Relaxed structures: AgBC4N4

In AgBC4N4, one B atom in 4 was replaced by Cr, Sb or Pt. All runs used one cell of 40 atoms, in which the atoms and the lattice relaxed.

AgBC4N4 (P-43m), relaxed in PBE0:
{"group": "P-43m", "cell": {"a": 5.787}, "sites": [["Ag", "1a", 0, 0, 0], ["B", "1b", 0.5, 0.5, 0.5], ["C", "4e", 0.3419, 0.3419, 0.6581], ["N", "4e", 0.2276, 0.2276, 0.7724]]}

Cr substituting for B in AgBC4N4 (P-43m), 1 in 4, spin-polarized, relaxed in r2SCAN:
{"group": "I-43m", "cell": {"a": 11.695}, "sites": [["Ag", "8c", 0.2346, 0.2346, 0.7654], ["B", "6b", 0, 0, 0.5], ["C", "8c", 0.0982, 0.0982, 0.0982], ["C", "24g", 0.0771, 0.0771, 0.5805], ["Cr", "2a", 0, 0, 0], ["N", "8c", 0.1555, 0.1555, 0.1555], ["N", "24g", 0.1307, 0.1307, 0.6432]]}

Cr substituting for B in AgBC4N4 (P-43m), 1 in 4, spin-polarized, relaxed in PBEsol:
{"group": "I-43m", "cell": {"a": 11.573}, "sites": [["Ag", "8c", 0.2362, 0.2362, 0.7638], ["B", "6b", 0, 0, 0.5], ["C", "8c", 0.0975, 0.0975, 0.0975], ["C", "24g", 0.0776, 0.0776, 0.5815], ["Cr", "2a", 0, 0, 0], ["N", "8c", 0.1559, 0.1559, 0.1559], ["N", "24g", 0.1319, 0.1319, 0.6457]]}

Cr substituting for B in AgBC4N4 (P-43m), 1 in 4, spin-polarized, relaxed in r2SCAN+rVV10:
{"group": "I-43m", "cell": {"a": 11.641}, "sites": [["Ag", "8c", 0.2342, 0.2342, 0.7658], ["B", "6b", 0, 0, 0.5], ["C", "8c", 0.0984, 0.0984, 0.0984], ["C", "24g", 0.0773, 0.0773, 0.5808], ["Cr", "2a", 0, 0, 0], ["N", "8c", 0.156, 0.156, 0.156], ["N", "24g", 0.1311, 0.1311, 0.6438]]}

Sb substituting for B in AgBC4N4 (P-43m), 1 in 4, relaxed in r2SCAN:
{"group": "C2", "cell": {"a": 16.517, "b": 10.679, "c": 11.965, "beta": 133.63}, "sites": [["Ag", "4c", 0.2428, 0.7613, 0.4856], ["Ag", "4c", 0.2428, 0.2322, 0], ["B", "2a", 0, 0.5172, 0], ["B", "2b", 0, 0.0035, 0.5], ["B", "2b", 0, 0.5039, 0.5], ["C", "4c", 0.0688, 0.417, 0.4831], ["C", "4c", 0.0694, 0.0848, 0.6532], ["C", "4c", 0.0731, 0.6055, 0.1461], ["C", "4c", 0.0776, 0.4299, 0.9999], ["C", "4c", 0.0838, 0.5851, 0.6532], ["C", "4c", 0.0857, 0.9167, 0.5168], ["C", "4c", 0.0952, 0.9328, 0.0001], ["C", "4c", 0.1311, 0.0368, 0.2625], ["N", "4c", 0.1172, 0.3528, 0.4689], ["N", "4c", 0.1234, 0.6757, 0.2469], ["N", "4c", 0.1245, 0.1356, 0.7702], ["N", "4c", 0.1324, 0.3633, 0.9999], ["N", "4c", 0.1458, 0.6359, 0.7703], ["N", "4c", 0.1482, 0.8525, 0.5309], ["N", "4c", 0.1486, 0.8632, 0.0002], ["N", "4c", 0.1946, 0.0713, 0.3896], ["Sb", "2a", 0, 0.0694, 0]]}

Sb substituting for B in AgBC4N4 (P-43m), 1 in 4, relaxed in PBEsol:
{"group": "C2", "cell": {"a": 16.137, "b": 10.988, "c": 11.789, "beta": 133.19}, "sites": [["Ag", "4c", 0.2307, 0.74, 0.9619], ["Ag", "4c", 0.2493, 0.2704, 0.5003], ["B", "2a", 0, 0.4909, 0], ["B", "2a", 0, 0.9917, 0], ["B", "2b", 0, 0.0039, 0.5], ["C", "4c", 0.0728, 0.9168, 0.6457], ["C", "4c", 0.0777, 0.4127, 0.1554], ["C", "4c", 0.0777, 0.9134, 0.1553], ["C", "4c", 0.0788, 0.0896, 0.5001], ["C", "4c", 0.079, 0.5753, 0.9993], ["C", "4c", 0.0796, 0.0762, 0.0005], ["C", "4c", 0.095, 0.5654, 0.4996], ["C", "4c", 0.1326, 0.4519, 0.7645], ["N", "4c", 0.122, 0.8451, 0.7442], ["N", "4c", 0.134, 0.1572, 0.5003], ["N", "4c", 0.1353, 0.6383, 0.9969], ["N", "4c", 0.1376, 0.3644, 0.2752], ["N", "4c", 0.1377, 0.8649, 0.2751], ["N", "4c", 0.1383, 0.1391, 0.0028], ["N", "4c", 0.1483, 0.6362, 0.4995], ["N", "4c", 0.192, 0.3999, 0.8829], ["Sb", "2b", 0, 0.4295, 0.5]]}

Sb substituting for B in AgBC4N4 (P-43m), 1 in 4, relaxed in r2SCAN+rVV10:
{"group": "C2", "cell": {"a": 16.445, "b": 10.4, "c": 11.818, "beta": 134.06}, "sites": [["Ag", "4c", 0.2371, 0.2375, 0.9999], ["Ag", "4c", 0.2459, 0.2601, 0.4917], ["B", "2a", 0, 0.5374, 0], ["B", "2b", 0, 0.4964, 0.5], ["B", "2b", 0, 0.9965, 0.5], ["C", "4c", 0.0605, 0.4078, 0.4682], ["C", "4c", 0.0636, 0.0802, 0.654], ["C", "4c", 0.0746, 0.6269, 0.1499], ["C", "4c", 0.0783, 0.4484, 0.0004], ["C", "4c", 0.0902, 0.5801, 0.6541], ["C", "4c", 0.0924, 0.9079, 0.5322], ["C", "4c", 0.0962, 0.9317, 0.0003], ["C", "4c", 0.1328, 0.0291, 0.2661], ["N", "4c", 0.1014, 0.3428, 0.4405], ["N", "4c", 0.1162, 0.1335, 0.7722], ["N", "4c", 0.1271, 0.6963, 0.2553], ["N", "4c", 0.1341, 0.3814, 0.0006], ["N", "4c", 0.1498, 0.8598, 0.0005], ["N", "4c", 0.1556, 0.6334, 0.7723], ["N", "4c", 0.1611, 0.8427, 0.5603], ["N", "4c", 0.2002, 0.0494, 0.4008], ["Sb", "2a", 0, 0.0711, 0]]}

Sb substituting for B in AgBC4N4 (P-43m), 1 in 4, relaxed in PBE0:
{"group": "C2", "cell": {"a": 16.527, "b": 11.14, "c": 12.018, "beta": 133.43}, "sites": [["Ag", "4c", 0.2316, 0.7395, 0.9633], ["Ag", "4c", 0.2486, 0.7683, 0.4999], ["B", "2a", 0, 0.4931, 0], ["B", "2a", 0, 0.9932, 0], ["B", "2b", 0, 0.0058, 0.5], ["C", "4c", 0.0723, 0.9205, 0.6445], ["C", "4c", 0.0761, 0.9147, 0.1524], ["C", "4c", 0.0763, 0.4146, 0.1524], ["C", "4c", 0.0775, 0.5763, 0.9995], ["C", "4c", 0.0776, 0.0896, 0.4999], ["C", "4c", 0.078, 0.0765, 0.0004], ["C", "4c", 0.0934, 0.5612, 0.4998], ["C", "4c", 0.1306, 0.45, 0.7611], ["N", "4c", 0.1214, 0.8521, 0.7426], ["N", "4c", 0.1321, 0.1532, 0.4999], ["N", "4c", 0.1325, 0.6375, 0.9979], ["N", "4c", 0.1335, 0.8648, 0.2673], ["N", "4c", 0.1338, 0.3647, 0.2673], ["N", "4c", 0.1345, 0.1376, 0.002], ["N", "4c", 0.1454, 0.6294, 0.4998], ["N", "4c", 0.19, 0.4042, 0.8796], ["Sb", "2b", 0, 0.4281, 0.5]]}

Sb substituting for B in AgBC4N4 (P-43m), 1 in 4, relaxed in HSE06:
{"group": "C2", "cell": {"a": 16.528, "b": 11.138, "c": 12.019, "beta": 133.43}, "sites": [["Ag", "4c", 0.2317, 0.7395, 0.9634], ["Ag", "4c", 0.2486, 0.7684, 0.4999], ["B", "2a", 0, 0.4931, 0], ["B", "2a", 0, 0.9932, 0], ["B", "2b", 0, 0.0056, 0.5], ["C", "4c", 0.0723, 0.9202, 0.6445], ["C", "4c", 0.0762, 0.9148, 0.1524], ["C", "4c", 0.0762, 0.4147, 0.1524], ["C", "4c", 0.0775, 0.0894, 0.4999], ["C", "4c", 0.0776, 0.5764, 0.9996], ["C", "4c", 0.0779, 0.0765, 0.0003], ["C", "4c", 0.0934, 0.5613, 0.4998], ["C", "4c", 0.1306, 0.4501, 0.761], ["N", "4c", 0.1213, 0.8519, 0.7425], ["N", "4c", 0.132, 0.1531, 0.4999], ["N", "4c", 0.1326, 0.6375, 0.9981], ["N", "4c", 0.1336, 0.8648, 0.2673], ["N", "4c", 0.1338, 0.3647, 0.2673], ["N", "4c", 0.1344, 0.1377, 0.0017], ["N", "4c", 0.1455, 0.6295, 0.4998], ["N", "4c", 0.19, 0.4042, 0.8796], ["Sb", "2b", 0, 0.4282, 0.5]]}

Pt substituting for B in AgBC4N4 (P-43m), 1 in 4, spin-polarized, relaxed in r2SCAN:
{"group": "I-42m", "cell": {"a": 12.423, "c": 9.175}, "sites": [["Ag", "8i", 0.2494, 0.2494, 0.737], ["B", "2b", 0, 0, 0.5], ["B", "4c", 0, 0.5, 0], ["C", "8i", 0.074, 0.074, 0.4025], ["C", "8i", 0.1114, 0.1114, 0.9741], ["C", "16j", 0.0726, 0.4222, 0.5957], ["N", "8i", 0.129, 0.129, 0.3347], ["N", "8i", 0.1756, 0.1756, 0.9415], ["N", "16j", 0.1225, 0.3592, 0.658], ["Pt", "2a", 0, 0, 0]]}

Pt substituting for B in AgBC4N4 (P-43m), 1 in 4, spin-polarized, relaxed in PBEsol:
{"group": "I-42m", "cell": {"a": 12.224, "c": 9.506}, "sites": [["Ag", "8i", 0.2474, 0.2474, 0.2402], ["B", "2b", 0, 0, 0.5], ["B", "4c", 0, 0.5, 0], ["C", "8i", 0.0741, 0.0741, 0.4036], ["C", "8i", 0.1117, 0.1117, 0.9665], ["C", "16j", 0.0746, 0.4216, 0.592], ["N", "8i", 0.1279, 0.1279, 0.3312], ["N", "8i", 0.175, 0.175, 0.9226], ["N", "16j", 0.1286, 0.3586, 0.6507], ["Pt", "2a", 0, 0, 0]]}

Pt substituting for B in AgBC4N4 (P-43m), 1 in 4, spin-polarized, relaxed in r2SCAN+rVV10:
{"group": "I-42m", "cell": {"a": 12.433, "c": 8.831}, "sites": [["Ag", "8i", 0.2478, 0.2478, 0.733], ["B", "2b", 0, 0, 0.5], ["B", "4c", 0, 0.5, 0], ["C", "8i", 0.0747, 0.0747, 0.4013], ["C", "8i", 0.1116, 0.1116, 0.9788], ["C", "16j", 0.0717, 0.4215, 0.5988], ["N", "8i", 0.1318, 0.1318, 0.3376], ["N", "8i", 0.1767, 0.1767, 0.9529], ["N", "16j", 0.1191, 0.3563, 0.6628], ["Pt", "2a", 0, 0, 0]]}

Pt substituting for B in AgBC4N4 (P-43m), 1 in 4, spin-polarized, relaxed in PBE0:
{"group": "I-42m", "cell": {"a": 12.349, "c": 9.816}, "sites": [["Ag", "8i", 0.2495, 0.2495, 0.2436], ["B", "2b", 0, 0, 0.5], ["B", "4c", 0, 0.5, 0], ["C", "8i", 0.0737, 0.0737, 0.4069], ["C", "8i", 0.1113, 0.1113, 0.9674], ["C", "16j", 0.0738, 0.4228, 0.5903], ["N", "8i", 0.127, 0.127, 0.339], ["N", "8i", 0.1734, 0.1734, 0.926], ["N", "16j", 0.1261, 0.3626, 0.6499], ["Pt", "2a", 0, 0, 0]]}
